Relaxed structures: Na4Ag2I5Cl

In Na4Ag2I5Cl, every Ag atom was replaced by K, Cu or Au. Each began in the structure of Na4Ag2I5Cl, and the atoms and the lattice relaxed within its symmetry.

Na4Ag2I5Cl (C2/m), relaxed in HSE06 (VASP):
{"group": "C2/m", "cell": {"a": 7.853, "b": 13.13, "c": 7.859, "beta": 112.27}, "sites": [["Ag", "4i", 0.2406, 0.5, 0.776], ["Cl", "2c", 0, 0, 0.5], ["I", "2b", 0, 0.5, 0], ["I", "4g", 0, 0.1609, 0], ["I", "4h", 0, 0.3438, 0.5], ["Na", "8j", 0.221, 0.152, 0.7253]]}

Na4Ag2I5Cl (C2/m), relaxed in r2SCAN (VASP):
{"group": "C2/m", "cell": {"a": 7.744, "b": 13.087, "c": 7.753, "beta": 111.56}, "sites": [["Ag", "4i", 0.2465, 0.5, 0.769], ["Cl", "2c", 0, 0, 0.5], ["I", "2b", 0, 0.5, 0], ["I", "4g", 0, 0.162, 0], ["I", "4h", 0, 0.3428, 0.5], ["Na", "8j", 0.2236, 0.1525, 0.7271]]}

Na4K2I5Cl (C2/m), relaxed in PBEsol (VASP):
{"group": "C2/m", "cell": {"a": 7.943, "b": 13.839, "c": 7.925, "beta": 109.56}, "sites": [["Cl", "2b", 0, 0.5, 0], ["I", "2c", 0, 0, 0.5], ["I", "4g", 0, 0.181, 0], ["I", "4h", 0, 0.3172, 0.5], ["K", "4i", 0.2331, 0.5, 0.7624], ["Na", "8j", 0.238, 0.3439, 0.242]]}

Na4K2I5Cl (C2/m), relaxed in r2SCAN (VASP):
{"group": "C2/m", "cell": {"a": 8.011, "b": 13.963, "c": 7.997, "beta": 109.62}, "sites": [["Cl", "2b", 0, 0.5, 0], ["I", "2c", 0, 0, 0.5], ["I", "4g", 0, 0.1815, 0], ["I", "4h", 0, 0.3182, 0.5], ["K", "4i", 0.234, 0.5, 0.764], ["Na", "8j", 0.2389, 0.3428, 0.2435]]}

Na4Cu2I5Cl (C2/m), unstable to distortion according to a learned potential, relaxed in PBEsol (VASP):
{"group": "C2/m", "cell": {"a": 7.583, "b": 12.769, "c": 7.599, "beta": 114.61}, "sites": [["Cl", "2c", 0, 0, 0.5], ["Cu", "4i", 0.221, 0.5, 0.7978], ["I", "2b", 0, 0.5, 0], ["I", "4g", 0, 0.1472, 0], ["I", "4h", 0, 0.357, 0.5], ["Na", "8j", 0.2198, 0.1575, 0.7223]]}

Na4Cu2I5Cl (C2/m), unstable to distortion according to a learned potential, relaxed in r2SCAN (VASP):
{"group": "C2/m", "cell": {"a": 7.654, "b": 12.848, "c": 7.676, "beta": 114.0}, "sites": [["Cl", "2c", 0, 0, 0.5], ["Cu", "4i", 0.2261, 0.5, 0.8008], ["I", "2b", 0, 0.5, 0], ["I", "4g", 0, 0.1502, 0], ["I", "4h", 0, 0.3532, 0.5], ["Na", "8j", 0.2193, 0.1554, 0.7213]]}

Na4Au2I5Cl (C2/m), unstable to distortion according to a learned potential, relaxed in PBEsol (VASP):
{"group": "C2/m", "cell": {"a": 7.813, "b": 12.802, "c": 7.794, "beta": 113.48}, "sites": [["Au", "4i", 0.2286, 0.5, 0.786], ["Cl", "2c", 0, 0, 0.5], ["I", "2b", 0, 0.5, 0], ["I", "4g", 0, 0.1558, 0], ["I", "4h", 0, 0.3493, 0.5], ["Na", "8j", 0.2192, 0.1525, 0.7231]]}

Na4Au2I5Cl (C2/m), unstable to distortion according to a learned potential, relaxed in r2SCAN (VASP):
{"group": "C2/m", "cell": {"a": 7.877, "b": 12.943, "c": 7.837, "beta": 113.07}, "sites": [["Au", "4i", 0.2344, 0.5, 0.7852], ["Cl", "2c", 0, 0, 0.5], ["I", "2b", 0, 0.5, 0], ["I", "4g", 0, 0.1585, 0], ["I", "4h", 0, 0.3457, 0.5], ["Na", "8j", 0.2204, 0.1507, 0.7219]]}

Na4K2I5Cl (C2/m), held on the lattice of Na4Ag2I5Cl, relaxed in HSE06 (VASP):
{"group": "C2/m", "cell": {"a": 7.854, "b": 13.13, "c": 7.858, "beta": 112.26}, "sites": [["Cl", "2c", 0, 0, 0.5], ["I", "2b", 0, 0.5, 0], ["I", "4g", 0, 0.1868, 0], ["I", "4h", 0, 0.3183, 0.5], ["K", "4i", 0.2313, 0, 0.2602], ["Na", "8j", 0.2347, 0.153, 0.7394]]}

Na4K2I5Cl (C2/m), held on the lattice of Na4Ag2I5Cl, relaxed in PBEsol (VASP):
{"group": "C2/m", "cell": {"a": 7.701, "b": 12.916, "c": 7.708, "beta": 112.15}, "sites": [["Cl", "2c", 0, 0, 0.5], ["I", "2b", 0, 0.5, 0], ["I", "4g", 0, 0.1882, 0], ["I", "4h", 0, 0.3198, 0.5], ["K", "4i", 0.2294, 0, 0.2576], ["Na", "8j", 0.2333, 0.152, 0.7373]]}

Na4K2I5Cl (C2/m), held on the lattice of Na4Ag2I5Cl, relaxed in r2SCAN (VASP):
{"group": "C2/m", "cell": {"a": 7.742, "b": 13.079, "c": 7.748, "beta": 111.5}, "sites": [["Cl", "2c", 0, 0, 0.5], ["I", "2b", 0, 0.5, 0], ["I", "4g", 0, 0.1868, 0], ["I", "4h", 0, 0.3191, 0.5], ["K", "4i", 0.2309, 0, 0.2591], ["Na", "8j", 0.234, 0.1532, 0.738]]}
